Relaxed structures: MgCd4O5

A uniaxial stress strained MgCd4O5 along [010]. Positive strain is tensile. Indices refer to the conventional cell of the ordered crystal (Cm). On the cubic axes of the simpler crystal in which Mg and Cd aren't told apart, [010] is of the type <110>. The atoms and the rest of the lattice relaxed, so that the only stress is the imposed one.

MgCd4O5 (Cm), -1% uniaxial strain along [010], relaxed in PBEsol:
{"group": "Cm", "cell": {"a": 11.62, "b": 3.445, "c": 8.618, "beta": 118.78}, "sites": [["Cd", "2a", 0.0065, 0, 0.0154], ["Cd", "2a", 0.1953, 0, 0.7883], ["Cd", "2a", 0.3087, 0.5, 0.2089], ["Cd", "2a", 0.3952, 0, 0.5966], ["Mg", "2a", 0.0983, 0.5, 0.3985], ["O", "2a", 0.0162, 0, 0.2759], ["O", "2a", 0.092, 0.5, 0.6235], ["O", "2a", 0.2045, 0, 0.0462], ["O", "2a", 0.2813, 0.5, 0.4428], ["O", "2a", 0.4021, 0, 0.854]]}

MgCd4O5 (Cm), +1% uniaxial strain along [010], relaxed in PBEsol:
{"group": "Cm", "cell": {"a": 11.617, "b": 3.514, "c": 8.583, "beta": 119.94}, "sites": [["Cd", "2a", 0.0062, 0, 0.0146], ["Cd", "2a", 0.1941, 0, 0.7866], ["Cd", "2a", 0.3083, 0.5, 0.2079], ["Cd", "2a", 0.394, 0, 0.5953], ["Mg", "2a", 0.0977, 0.5, 0.3977], ["O", "2a", 0.0174, 0, 0.2776], ["O", "2a", 0.0921, 0.5, 0.6241], ["O", "2a", 0.2054, 0, 0.0474], ["O", "2a", 0.2818, 0.5, 0.4434], ["O", "2a", 0.403, 0, 0.8555]]}

MgCd4O5 (Cm), +2% uniaxial strain along [010], relaxed in PBEsol:
{"group": "Cm", "cell": {"a": 11.618, "b": 3.549, "c": 8.565, "beta": 120.59}, "sites": [["Cd", "2a", 0.006, 0, 0.0142], ["Cd", "2a", 0.1935, 0, 0.7856], ["Cd", "2a", 0.3081, 0.5, 0.2075], ["Cd", "2a", 0.3933, 0, 0.5946], ["Mg", "2a", 0.0974, 0.5, 0.3972], ["O", "2a", 0.0181, 0, 0.2786], ["O", "2a", 0.0921, 0.5, 0.6243], ["O", "2a", 0.2059, 0, 0.048], ["O", "2a", 0.2821, 0.5, 0.4437], ["O", "2a", 0.4034, 0, 0.8563]]}

MgCd4O5 (Cm), +2% uniaxial strain along [010], other dimensions held, relaxed in PBEsol:
{"group": "Cm", "cell": {"a": 11.618, "b": 3.549, "c": 8.601, "beta": 119.34}, "sites": [["Cd", "2a", 0.005, 0, 0.013], ["Cd", "2a", 0.1938, 0, 0.7863], ["Cd", "2a", 0.3074, 0.5, 0.2064], ["Cd", "2a", 0.3934, 0, 0.5942], ["Mg", "2a", 0.0978, 0.5, 0.3978], ["O", "2a", 0.0176, 0, 0.2779], ["O", "2a", 0.0931, 0.5, 0.6258], ["O", "2a", 0.2057, 0, 0.0483], ["O", "2a", 0.2828, 0.5, 0.4445], ["O", "2a", 0.4033, 0, 0.8559]]}
